Sc3InAl2N6 (Pmmm)

The starting structure is that of ScN (Fm-3m), with 1/3 of the Sc replaced by Al and 1/6 of the Sc replaced by In in one ordered arrangement.

Structure relaxed by HSE06 in the program VASP. Relaxed separately: r2SCAN (VASP) and the machine-learned potential PET-MAD-S 1.6.

Computing times, on virtual CPUs of a shared AMD EPYC server
Method | k-points | One run
HSE06 (VASP) | 4×3×2 | 9.7 min on 16 CPUs
r2SCAN (VASP) | 8×6×3 | 3.9 min on 2 CPUs
LAK (VASP) | 8×6×3 | 6.7 min on 2 CPUs
DSH (VASP) | 5×3×2 | 11 min on 16 CPUs
PET-MAD-S 1.6 | n/a | under 1 s on 1 CPU
One run is the wall time to compute the 12-atom cell from scratch, at fixed geometry with those k-points, plus any analysis of its bands, orbitals and charges, which differs between methods. One run of DSH (VASP) leaves out the run for its permittivity. Semilocal runs correct the energies, forces and stresses of HSE06 (VASP) for a coarse k-mesh, and a single run's time leaves them out.

The HSE06 k-mesh is coarse, which can put its gap about 0.1 eV off.

The crystal is orthorhombic (Pmmm). Its primitive cell in POSCAR format:
Sc3InAl2N6
1.0
3.0844 0 0
0 4.4221 0
0 0 9.3395
N Al Sc In
6 2 3 1
Direct
0 0.5 0
0.5 0 0.1639
0 0.5 0.309
0.5 0 0.5
0 0.5 0.691
0.5 0 0.8361
0.5 0.5 0.1602
0.5 0.5 0.8398
0 0 0
0 0 0.3254
0 0 0.6746
0.5 0.5 0.5

Property | Method and value
Band gap (eV) | HSE06 gives 1.92, r2SCAN gives 1.19
Formation energy (eV/atom) | HSE06 gives −1.339, r2SCAN gives −1.445, PET-MAD-S 1.6 gives −1.469
Volume per atom (Å³) | HSE06 gives 10.62, r2SCAN gives 10.70, PET-MAD-S 1.6 gives 10.61
Harmonic-mean electron mass (m_e) | r2SCAN gives 0.315
Harmonic-mean hole mass (m_e) | r2SCAN gives 0.40

In HSE06 the gap is direct; the valence edge is mainly N p; the conduction edge is mainly Sc d. N12 typically makes a semiconductor's gap 0.9 eV too narrow. N12 in the program VASP disagrees on the band gap, giving 0.65 eV. Local-orbital WC in the program SIESTA disagrees on the band gap, giving 0.67 eV.

At 0 K, PBEsol in the program VASP finds no imaginary vibration at the zone centre, though PET-MAD-S 1.6 finds it unstable, with imaginary vibration at the zone centre (down to 48i cm⁻¹).